Relaxed structures: Nb

The crystal structure of Nb was changed from P6/mmm to fcc, bcc or hcp. The composition was held, and the atoms and the lattice relaxed within each structure's symmetry.

Nb (P63/mmc), unstable to distortion according to a learned potential, relaxed in PBEsol (VASP):
{"group": "P6_3/mmc", "cell": {"a": 2.831, "c": 5.174}, "sites": [["Nb", "2c", "1/3", "2/3", 0.25]]}
